Relaxed structures: ZrTe5

Biaxial strain was applied to a sheet of ZrTe5 in its plane. Positive strain is tensile. Only the atoms relaxed in the strained cells.

A sheet of ZrTe5, relaxed in PBE (GPAW):
12
Lattice="4.0399 0 0 0 13.7887 0 0 0 18.221" pbc="T T F"
Te 0 8.96 6.43
Te 0 11.723 6.43
Te 2.02 3.447 7.886
Zr 2.02 10.342 8.108
Te 0 0.907 8.543
Te 0 5.987 8.543
Te 2.02 7.802 9.678
Te 2.02 12.881 9.678
Zr 0 3.447 10.113
Te 0 10.342 10.335
Te 2.02 2.066 11.791
Te 2.02 4.829 11.791

A sheet of ZrTe5, +0.75% biaxial strain in its plane, relaxed in PBE (GPAW):
12
Lattice="4.0702 0 0 0 13.8921 0 0 0 18.221" pbc="T T F"
Te 0 9.039 6.434
Te 0 11.799 6.434
Te 2.035 3.473 7.901
Zr 2.035 10.419 8.106
Te 0 0.914 8.554
Te 0 6.032 8.554
Te 2.035 7.86 9.667
Te 2.035 12.978 9.667
Zr 0 3.473 10.115
Te 0 10.419 10.32
Te 2.035 2.093 11.787
Te 2.035 4.853 11.787

A sheet of ZrTe5, +1.5% biaxial strain in its plane, relaxed in PBE (GPAW):
12
Lattice="4.1005 0 0 0 13.9955 0 0 0 18.221" pbc="T T F"
Te 0 9.118 6.436
Te 0 11.876 6.436
Te 2.05 3.499 7.916
Zr 2.05 10.497 8.102
Te 0 0.919 8.565
Te 0 6.079 8.565
Te 2.05 7.917 9.656
Te 2.05 13.076 9.656
Zr 0 3.499 10.119
Te 0 10.497 10.305
Te 2.05 2.12 11.785
Te 2.05 4.878 11.785

A sheet of ZrTe5, +2.25% biaxial strain in its plane, relaxed in PBE (GPAW):
12
Lattice="4.1308 0 0 0 14.0989 0 0 0 18.221" pbc="T T F"
Te 0 9.196 6.439
Te 0 11.952 6.439
Te 2.065 3.525 7.931
Zr 2.065 10.574 8.099
Te 0 0.925 8.576
Te 0 6.125 8.576
Te 2.065 7.974 9.645
Te 2.065 13.174 9.645
Zr 0 3.525 10.122
Te 0 10.574 10.29
Te 2.065 2.147 11.782
Te 2.065 4.902 11.782
